Crystal record: Mg2TlSbN4 (Pmn21)

This crystal was built from Mg2InSbN4 (Pmn21) by replacing In by Tl.

Structure relaxed by HSE06 in the program VASP. Also run on that structure: G0W0@PBEsol (VASP). Relaxed separately: r2SCAN (VASP).

Computing times, on virtual CPUs of a shared AMD EPYC server
Method | k-points | One run
HSE06 (VASP) | 3×3×3 | 9.5 min on 16 CPUs
r2SCAN (VASP) | 4×4×5 | 5.4 min on 4 CPUs
G0W0@PBEsol (VASP) | 2×3×3 | 41 min on 16 CPUs
evGW@r2SCAN (VASP) | 2×2×2 | 31 min on 16 CPUs
One run is the wall time to compute the 16-atom cell from scratch, at fixed geometry with those k-points, plus any analysis of its bands, orbitals and charges, which differs between methods. Semilocal runs correct the energies, forces and stresses of HSE06 (VASP) for a coarse k-mesh, and a single run's time leaves them out.

The G0W0@PBEsol gap is rough, as its basis and k-mesh aren't fully converged. Spin-orbit coupling is left out of the properties listed below, though the crystal holds Sb and Tl. The HSE06 k-mesh is coarse, which can put its gap about 0.05 eV off.

data_Mg2TlSbN4
_symmetry_space_group_name_H-M 'Pmn21'
_symmetry_Int_Tables_number 31
_cell_length_a 6.903
_cell_length_b 5.949
_cell_length_c 5.549
_cell_angle_alpha 90
_cell_angle_beta 90
_cell_angle_gamma 90
loop_
_atom_site_label
_atom_site_fract_x
_atom_site_fract_y
_atom_site_fract_z
N1 0 0.65 0.9081
N2 0 0.3122 0.3632
N3 0.2293 0.1629 0.8776
Mg1 0.2507 0.1676 0.5007
Tl1 0 0.6674 0.5017
Sb1 0 0.3275 0.0052

Mg has 4 N at 2.08 to 2.10 Å; Tl has 4 N at 2.23 to 2.26 Å; Sb has 4 N at 1.99 Å.

Property | HSE06 | G0W0@PBEsol | r2SCAN
Band gap (eV) | 1.76 | 1.39 | 1.02
Formation energy (eV/atom) | −0.110 | n/a | −0.250
Volume per atom (Å³) | 14.24 | n/a | 14.36
Harmonic-mean electron mass (m_e) | n/a | n/a | 0.142
Harmonic-mean hole mass (m_e) | n/a | n/a | 0.43

In HSE06 the valence edge is mainly N p. evGW@r2SCAN tends to overestimate gaps. The self-consistent evGW@r2SCAN in the program VASP gives a band gap of 1.68 eV. PBEsol in the program VASP disagrees on the harmonic-mean hole mass, giving 0.97 m_e.